Relaxed structures: CuInTe2

Biaxial strain was applied to CuInTe2 in the (100) plane. Positive strain is tensile. Indices refer to the conventional cell of the ordered crystal (C2/m). The atoms and the rest of the lattice relaxed, so that the only stress is the imposed one.

CuInTe2 (C2/m), -1% biaxial strain in the (100) plane, relaxed in PBE (GPAW):
{"group": "C2/m", "cell": {"a": 7.238, "b": 4.108, "c": 7.131, "beta": 109.12}, "sites": [["Cu", "2d", 0, 0.5, 0.5], ["In", "2a", 0, 0, 0], ["Te", "4i", 0.2358, 0, 0.7164]]}

CuInTe2 (C2/m), -0.5% biaxial strain in the (100) plane, relaxed in PBE (GPAW):
{"group": "C2/m", "cell": {"a": 7.186, "b": 4.129, "c": 7.167, "beta": 109.08}, "sites": [["Cu", "2d", 0, 0.5, 0.5], ["In", "2a", 0, 0, 0], ["Te", "4i", 0.2399, 0, 0.7163]]}

CuInTe2 (C2/m), +0.5% biaxial strain in the (100) plane, relaxed in PBE (GPAW):
{"group": "C2/m", "cell": {"a": 7.12, "b": 4.17, "c": 7.239, "beta": 109.33}, "sites": [["Cu", "2d", 0, 0.5, 0.5], ["In", "2a", 0, 0, 0], ["Te", "4i", 0.2434, 0, 0.7159]]}

CuInTe2 (C2/m), +1% biaxial strain in the (100) plane, relaxed in PBE (GPAW):
{"group": "C2/m", "cell": {"a": 7.092, "b": 4.191, "c": 7.275, "beta": 109.49}, "sites": [["Cu", "2d", 0, 0.5, 0.5], ["In", "2a", 0, 0, 0], ["Te", "4i", 0.2446, 0, 0.7156]]}

CuInTe2 (C2/m), +1% biaxial strain in the (100) plane, other dimensions held, relaxed in PBE (GPAW):
{"group": "C2/m", "cell": {"a": 7.159, "b": 4.191, "c": 7.275, "beta": 109.37}, "sites": [["Cu", "2d", 0, 0.5, 0.5], ["In", "2a", 0, 0, 0], ["Te", "4i", 0.2447, 0, 0.7156]]}
